Hexagonal BaPdSn from first principles

This crystal was built from BaCuSn (P63/mmc) by replacing Cu by Pd.

Method
Structure relaxed by PBEsol in our DFT code. Relaxed separately: the hybrid HSE06 (our DFT code).

Computing times, on virtual CPUs of a shared AMD EPYC server
Method | k-points | One run
PBEsol (our DFT code) | 9×9×4 | 36 s on 1 CPU
MS-PBEl (VASP) | 9×9×4 | not given
r2SCAN (our DFT code) | 9×9×4 | 36 s on 1 CPU
HSE06 (our DFT code) | 7×7×3 | 41 s on 4 CPUs
HSEsol+SOC (our DFT code) | 7×7×3 | 1.8 min on 12 CPUs
PBEsol+DMFT (w2dynamics) | 10×10×4 | not given
One run is the wall time to compute the 6-atom cell from scratch, at fixed geometry with those k-points, plus any analysis of its bands, orbitals and charges, which differs between methods. DMFT's k-points and times are for primitive cells, which can have fewer atoms, and one run covers its bands and all the iterations of its loop.

PBEsol: This metal's shear constants change too much with the k-mesh or smearing to give. The plasma energy is the unscreened one, from the bands' slopes on the Fermi surface, which was sampled on a fine grid of its own, and not on the k-mesh. It is not the plasmon's energy, which is shifted by transitions between bands. Among metals that have been measured, Drude fits to optical data mostly come within 10% of such values for simple and noble metals. They are up to about 40% lower for transition metals and their compounds, and lower still for strongly correlated ones. The mean over directions is a root mean square, and can be far from the value in any one direction: here the values in the basal plane and along c differ by a factor of up to 2.1. The resistivity is only the part that phonons cause in a perfect, ordered crystal, by the Boltzmann equation with harmonic phonons and no thermal expansion. In tests, half of 74 compounds measured 1.1 to 2 times r2SCAN's value, or 1.2 to 2.1 times PBEsol's, in part from their defects. A quarter measured more, carbides often several times as much, and a few about a third less than was computed. With a mean free path under about 3 nm a real metal's resistivity begins to saturate. That is left out, and may be why PBEsol puts titanium's and vanadium's about 25% high. The mean over directions is the inverse of the mean conductivity, and is near a polycrystal's value. HSE06 tends to make a metal's bands too wide and its moments too large, so a GGA is often nearer to measurement.

Structure
The crystal is hexagonal (P63/mmc). Its primitive cell in POSCAR format:
BaPdSn
1.0
4.5619 0 0
-2.2809 3.9507 0
0 0 9.7978
Pd Sn Ba
2 2 2
Direct
0.3333 0.6667 0.25
0.6667 0.3333 0.75
0.3333 0.6667 0.75
0.6667 0.3333 0.25
0 0 0
0 0 0.5

Stability
At 0 K, PBEsol finds no imaginary vibration in a supercell of 192 atoms.

Properties
Property | Method and value
Formation energy (eV/atom) | PBEsol gives −0.647, HSE06 gives −0.729
Volume per atom (Å³) | PBEsol gives 29.43, HSE06 gives 30.72
Resistivity from phonons at 300 K (mean over directions), in μΩ cm | PBEsol gives 72.7
Drude plasma energy (mean over directions), in eV | PBEsol gives 4.05

It has no band gap in PBEsol. It has none in HSE06 or HSEsol+SOC either. Dynamical mean-field theory (PBEsol+DMFT in w2dynamics; U = 5.1 eV and J = 0.7 eV on Pd d) describes the paramagnet at 600 K. Such results depend on U and J. The paramagnet is a Fermi liquid. It has a mass enhancement of 1.0 and no large unscreened d moment.